Relaxed structures: Ti4Zn

One point defect at a time was put into Ti4Zn: Ti vacancy (next to 12 Ti); Ti vacancy (next to 8 Ti and 4 Zn); Ti-on-Zn antisite. The perfect cell has 25 atoms. Its lattice was held, and the atoms relaxed.

Ti4Zn (I4/mmm), relaxed in PBEsol:
{"group": "I4/mmm", "cell": {"a": 2.835, "c": 19.898}, "sites": [["Ti", "4e", 0, 0, 0.1985], ["Ti", "4e", 0, 0, 0.4037], ["Zn", "2a", 0, 0, 0]]}

Ti4Zn (I4/mmm), relaxed in r2SCAN+D3(BJ):
{"group": "I4/mmm", "cell": {"a": 2.857, "c": 19.819}, "sites": [["Ti", "4e", 0, 0, 0.1975], ["Ti", "4e", 0, 0, 0.4049], ["Zn", "2a", 0, 0, 0]]}

A neutral Ti vacancy (next to 12 Ti) in Ti4Zn (I4/mmm), 25-atom cell, relaxed in r2SCAN:
{"group": "I4", "cell": {"a": 6.447, "c": 19.921}, "sites": [["Ti", "2a", 0, 0, 0.2052], ["Ti", "2a", 0, 0, 0.394], ["Ti", "2a", 0, 0, 0.5988], ["Ti", "8c", 0.0977, 0.3042, 0.8954], ["Ti", "8c", 0.1013, 0.2994, 0.7041], ["Ti", "8c", 0.1033, 0.3067, 0.1063], ["Ti", "8c", 0.1057, 0.2935, 0.4947], ["Zn", "2a", 0, 0, 0.8015], ["Zn", "8c", 0.1018, 0.3009, 0.3001]]}

A neutral Ti vacancy (next to 12 Ti) in Ti4Zn (I4/mmm), 25-atom cell, relaxed in PBEsol:
{"group": "I4", "cell": {"a": 6.34, "c": 19.898}, "sites": [["Ti", "2a", 0, 0, 0.2038], ["Ti", "2a", 0, 0, 0.3961], ["Ti", "2a", 0, 0, 0.5982], ["Ti", "8c", 0.0982, 0.3046, 0.8971], ["Ti", "8c", 0.1006, 0.2996, 0.7029], ["Ti", "8c", 0.1015, 0.3046, 0.1035], ["Ti", "8c", 0.109, 0.2961, 0.4967], ["Zn", "2a", 0, 0, 0.8016], ["Zn", "8c", 0.1019, 0.3009, 0.3003]]}

A neutral Ti vacancy (next to 12 Ti) in Ti4Zn (I4/mmm), 25-atom cell, relaxed in r2SCAN+D3(BJ):
{"group": "I4", "cell": {"a": 6.389, "c": 19.819}, "sites": [["Ti", "2a", 0, 0, 0.2052], ["Ti", "2a", 0, 0, 0.3944], ["Ti", "2a", 0, 0, 0.5983], ["Ti", "8c", 0.0975, 0.3036, 0.8957], ["Ti", "8c", 0.1012, 0.2995, 0.704], ["Ti", "8c", 0.1029, 0.3061, 0.1056], ["Ti", "8c", 0.1082, 0.2948, 0.495], ["Zn", "2a", 0, 0, 0.8014], ["Zn", "8c", 0.1017, 0.3009, 0.3002]]}

A neutral Ti vacancy (next to 8 Ti and 4 Zn) in Ti4Zn (I4/mmm), 25-atom cell, relaxed in r2SCAN:
{"group": "I4", "cell": {"a": 6.447, "c": 19.921}, "sites": [["Ti", "2a", 0, 0, 0.3971], ["Ti", "2a", 0, 0, 0.6041], ["Ti", "2a", 0, 0, 0.9905], ["Ti", "8c", 0.1026, 0.3036, 0.8951], ["Ti", "8c", 0.1036, 0.3015, 0.4992], ["Ti", "8c", 0.1052, 0.3129, 0.1042], ["Ti", "8c", 0.106, 0.2992, 0.7053], ["Zn", "2a", 0, 0, 0.7999], ["Zn", "8c", 0.0987, 0.293, 0.2975]]}

A neutral Ti vacancy (next to 8 Ti and 4 Zn) in Ti4Zn (I4/mmm), 25-atom cell, relaxed in PBEsol:
{"group": "I4", "cell": {"a": 6.34, "c": 19.898}, "sites": [["Ti", "2a", 0, 0, 0.3972], ["Ti", "2a", 0, 0, 0.6039], ["Ti", "2a", 0, 0, 0.9958], ["Ti", "8c", 0.1018, 0.3023, 0.8962], ["Ti", "8c", 0.1018, 0.3006, 0.4994], ["Ti", "8c", 0.1025, 0.3074, 0.1024], ["Ti", "8c", 0.1068, 0.2986, 0.7042], ["Zn", "2a", 0, 0, 0.7997], ["Zn", "8c", 0.0983, 0.294, 0.2977]]}

A neutral Ti vacancy (next to 8 Ti and 4 Zn) in Ti4Zn (I4/mmm), 25-atom cell, relaxed in r2SCAN+D3(BJ):
{"group": "I4", "cell": {"a": 6.389, "c": 19.819}, "sites": [["Ti", "2a", 0, 0, 0.397], ["Ti", "2a", 0, 0, 0.6041], ["Ti", "2a", 0, 0, 0.9912], ["Ti", "8c", 0.1023, 0.3033, 0.8949], ["Ti", "8c", 0.1035, 0.3014, 0.4993], ["Ti", "8c", 0.1045, 0.3115, 0.1042], ["Ti", "8c", 0.1072, 0.2997, 0.7053], ["Zn", "2a", 0, 0, 0.7996], ["Zn", "8c", 0.0983, 0.2925, 0.2975]]}

A neutral Ti-on-Zn antisite in Ti4Zn (I4/mmm), 25-atom cell, relaxed in r2SCAN:
{"group": "I4/m", "cell": {"a": 6.447, "c": 19.921}, "sites": [["Ti", "2a", 0, 0, 0], ["Ti", "4e", 0, 0, 0.1945], ["Ti", "4e", 0, 0, 0.4033], ["Ti", "16i", 0.0982, 0.2981, 0.3016], ["Ti", "16i", 0.1013, 0.2985, 0.0964], ["Zn", "8h", 0.1021, 0.2968, 0.5]]}

A neutral Ti-on-Zn antisite in Ti4Zn (I4/mmm), 25-atom cell, relaxed in PBEsol:
{"group": "I4/m", "cell": {"a": 6.34, "c": 19.898}, "sites": [["Ti", "2a", 0, 0, 0], ["Ti", "4e", 0, 0, 0.1955], ["Ti", "4e", 0, 0, 0.4023], ["Ti", "16i", 0.0986, 0.2987, 0.3005], ["Ti", "16i", 0.1017, 0.2989, 0.097], ["Zn", "8h", 0.1009, 0.2961, 0.5]]}

A neutral Ti-on-Zn antisite in Ti4Zn (I4/mmm), 25-atom cell, relaxed in r2SCAN+D3(BJ):
{"group": "I4/m", "cell": {"a": 6.389, "c": 19.819}, "sites": [["Ti", "2a", 0, 0, 0], ["Ti", "4e", 0, 0, 0.1946], ["Ti", "4e", 0, 0, 0.4034], ["Ti", "16i", 0.098, 0.2981, 0.3013], ["Ti", "16i", 0.1014, 0.2988, 0.0963], ["Zn", "8h", 0.1013, 0.2968, 0.5]]}
